Relaxed structures: MgZnO2

In MgZnO2, one O atom in 14 was replaced by N, F or Cl. All runs used one cell of 28 atoms, in which the atoms and the lattice relaxed.

Cl substituting for O in MgZnO2 (R-3m), 1 in 14, relaxed in PBE (VASP):
{"group": "R3", "cell": {"a": 8.241, "c": 15.175}, "sites": [["Cl", "3a", 0, 0, 0.0421], ["Mg", "3a", 0, 0, 0.281], ["Mg", "9b", 0.0493, 0.261, 0.9446], ["Mg", "9b", 0.142, 0.7093, 0.287], ["O", "3a", 0, 0, 0.5384], ["O", "9b", 0.0465, 0.2374, 0.7004], ["O", "9b", 0.0609, 0.2435, 0.2051], ["O", "9b", 0.1442, 0.7144, 0.0298], ["O", "9b", 0.1491, 0.7161, 0.5434], ["Zn", "3a", 0, 0, 0.7864], ["Zn", "9b", 0.0319, 0.2292, 0.4498], ["Zn", "9b", 0.1044, 0.7117, 0.7906]]}
